Relaxed structures: MnF2

In MnF2, one Mn atom in 8 was replaced by Cr or Fe. All runs used one cell of 24 atoms, in which the atoms and the lattice relaxed.

Cr substituting for Mn in MnF2 (P42/mnm), 1 in 8, spin-polarized, relaxed in r2SCAN (VASP):
{"group": "C2/m", "cell": {"a": 14.818, "b": 6.82, "c": 6.876, "beta": 116.38}, "sites": [["Cr", "2b", 0, 0.5, 0], ["F", "4g", 0, 0.2028, 0], ["F", "4h", 0, 0.3048, 0.5], ["F", "4i", 0.1198, 0.5, 0.9363], ["F", "4i", 0.122, 0, 0.8171], ["F", "4i", 0.1255, 0, 0.4265], ["F", "4i", 0.1363, 0.5, 0.3457], ["F", "8j", 0.2497, 0.1954, 0.2334], ["Mn", "2c", 0, 0, 0.5], ["Mn", "4i", 0.125, 0.5, 0.6325], ["Mn", "4i", 0.1253, 0, 0.1237], ["Mn", "4i", 0.2487, 0, 0.7472]]}

Cr substituting for Mn in MnF2 (P42/mnm), 1 in 8, spin-polarized, relaxed in PBE (VASP):
{"group": "C2/m", "cell": {"a": 14.927, "b": 6.901, "c": 6.971, "beta": 116.22}, "sites": [["Cr", "2b", 0, 0.5, 0], ["F", "4g", 0, 0.2052, 0], ["F", "4h", 0, 0.3041, 0.5], ["F", "4i", 0.1191, 0.5, 0.9362], ["F", "4i", 0.1222, 0, 0.817], ["F", "4i", 0.1251, 0, 0.4241], ["F", "4i", 0.137, 0.5, 0.3486], ["F", "8j", 0.2498, 0.1963, 0.2341], ["Mn", "2c", 0, 0, 0.5], ["Mn", "4i", 0.1249, 0.5, 0.6324], ["Mn", "4i", 0.1255, 0, 0.1226], ["Mn", "4i", 0.2487, 0, 0.7447]]}

Fe substituting for Mn in MnF2 (P42/mnm), 1 in 8, spin-polarized, relaxed in PBE (VASP):
{"group": "Immm", "cell": {"a": 6.935, "b": 6.952, "c": 13.28}, "sites": [["F", "4e", 0.1973, 0, 0], ["F", "4f", 0.2043, 0, 0.5], ["F", "8l", 0, 0.3023, 0.375], ["F", "8l", 0, 0.304, 0.1243], ["F", "8m", 0.1961, 0, 0.2502], ["Fe", "2d", 0, 0.5, 0], ["Mn", "2b", 0, 0.5, 0.5], ["Mn", "4i", 0, 0, 0.1244], ["Mn", "4i", 0, 0, 0.375], ["Mn", "4j", 0, 0.5, 0.2485]]}
